Relaxed structures: Y4O

One point defect at a time was put into Y4O: O vacancy; Y vacancy (12-fold site); Y vacancy (14-fold site). The perfect cell has 35 atoms. Its lattice was held, and the atoms relaxed.

Y4O (Pm-3m), relaxed in r2SCAN:
{"group": "Pm-3m", "cell": {"a": 4.964}, "sites": [["O", "1b", 0.5, 0.5, 0.5], ["Y", "1a", 0, 0, 0], ["Y", "3c", 0, 0.5, 0.5]]}

A neutral O vacancy in Y4O (Pm-3m), 35-atom cell, relaxed in r2SCAN:
{"group": "R-3", "cell": {"a": 18.574, "c": 8.598}, "sites": [["O", "18f", 0.0473, 0.2428, 0.156], ["Y", "3a", 0, 0, 0], ["Y", "9e", 0, 0.5, 0], ["Y", "18f", 0.0228, 0.6202, 0.338], ["Y", "18f", 0.0251, 0.1278, 0.3157], ["Y", "18f", 0.0454, 0.2289, 0.6587], ["Y", "18f", 0.0739, 0.8548, 0.0007]]}

A neutral O vacancy in Y4O (Pm-3m), 35-atom cell, relaxed in PBEsol:
{"group": "R-3", "cell": {"a": 18.263, "c": 8.454}, "sites": [["O", "18f", 0.0476, 0.2414, 0.1603], ["Y", "3a", 0, 0, 0], ["Y", "9e", 0, 0.5, 0], ["Y", "18f", 0.023, 0.6196, 0.336], ["Y", "18f", 0.0249, 0.1257, 0.3212], ["Y", "18f", 0.0463, 0.2318, 0.6617], ["Y", "18f", 0.0728, 0.8557, 0.0007]]}

A neutral Y vacancy (12-fold site) in Y4O (Pm-3m), 35-atom cell, relaxed in r2SCAN:
{"group": "R-3", "cell": {"a": 18.574, "c": 8.598}, "sites": [["O", "3b", 0, 0, 0.5], ["O", "18f", 0.0447, 0.2262, 0.1584], ["Y", "9e", 0, 0.5, 0], ["Y", "18f", 0.0212, 0.1177, 0.3345], ["Y", "18f", 0.0226, 0.6166, 0.3395], ["Y", "18f", 0.0466, 0.2407, 0.6596], ["Y", "18f", 0.0705, 0.8585, 0.0031]]}

A neutral Y vacancy (12-fold site) in Y4O (Pm-3m), 35-atom cell, relaxed in PBEsol:
{"group": "R-3", "cell": {"a": 18.263, "c": 8.454}, "sites": [["O", "3b", 0, 0, 0.5], ["O", "18f", 0.0461, 0.2313, 0.1619], ["Y", "9e", 0, 0.5, 0], ["Y", "18f", 0.0226, 0.1185, 0.3345], ["Y", "18f", 0.0232, 0.6177, 0.3364], ["Y", "18f", 0.0471, 0.2395, 0.663], ["Y", "18f", 0.071, 0.8576, 0.0018]]}

A neutral Y vacancy (14-fold site) in Y4O (Pm-3m), 35-atom cell, relaxed in r2SCAN:
34
Lattice="4.9642 -4.9642 -4.9642 -4.9642 0 -9.9283 9.9283 4.9642 0" pbc="T T T"
O 2.965 -2.574 -12.855
Y 5.153 -2.543 -12.454
Y 2.576 -0.147 -12.478
Y 7.353 0.147 -12.342
O 6.963 2.574 -11.966
Y 0.098 -0.244 -10.1
Y 9.889 0.24 -10.015
Y 4.937 -0.059 -9.89
Y 2.482 2.482 -9.928
Y 2.628 -2.497 -9.742
Y 7.228 2.581 -9.716
O 7.528 -2.538 -7.532
Y -0.059 -2.393 -7.492
Y 12.328 0.031 -7.455
Y -2.478 0.129 -7.457
Y 5.023 -2.571 -7.4
O 2.482 -2.482 -7.446
Y 2.565 -0.031 -7.437
Y 7.446 0 -7.446
O 2.549 2.445 -7.433
O 7.365 2.538 -7.361
Y 4.916 2.543 -7.339
Y 7.665 -2.581 -5.176
Y 2.336 -2.468 -5.15
Y 0 0 -4.964
Y 9.956 0.059 -5.003
Y 2.504 2.476 -4.952
Y 7.424 2.489 -4.976
Y 5.003 -0.24 -4.877
Y 4.867 -4.72 -4.793
Y 5.012 2.421 -2.589
Y 2.478 -0.129 -2.472
O 7.379 2.519 -2.495
Y 9.74 2.543 -2.438

A neutral Y vacancy (14-fold site) in Y4O (Pm-3m), 35-atom cell, relaxed in PBEsol:
34
Lattice="4.8809 -4.8809 -4.8809 -4.8809 0 -9.7619 9.7619 4.8809 0" pbc="T T T"
Y -0.032 -4.798 -14.574
O 2.753 -2.459 -12.235
Y 4.983 -2.458 -12.225
Y 2.466 -0.045 -12.218
Y 7.296 0.045 -12.186
Y 2.491 -2.451 -9.766
Y 0.032 -0.083 -9.83
Y 9.752 0.072 -9.8
Y 2.44 2.44 -9.762
Y 4.885 -0.016 -9.736
Y 7.261 2.469 -9.734
Y 4.886 -2.473 -7.308
O 7.336 -2.462 -7.321
Y -0.005 -2.408 -7.335
O 2.44 -2.44 -7.321
Y -2.423 0.021 -7.341
Y 2.473 -0.038 -7.319
Y 7.321 0 -7.321
Y 12.17 0.038 -7.324
O 2.482 2.445 -7.32
Y 4.876 2.454 -7.306
O 7.307 2.462 -7.321
Y 7.382 -2.469 -4.909
Y 2.39 -2.43 -4.877
Y 0 0 -4.881
Y 9.757 0.016 -4.907
Y 2.468 2.432 -4.869
Y 7.294 2.449 -4.893
Y 4.891 -0.072 -4.843
Y 4.886 2.426 -2.456
Y 2.423 -0.02 -2.421
O 7.28 2.435 -2.442
Y 9.66 2.458 -2.417
O 11.89 2.459 -2.407
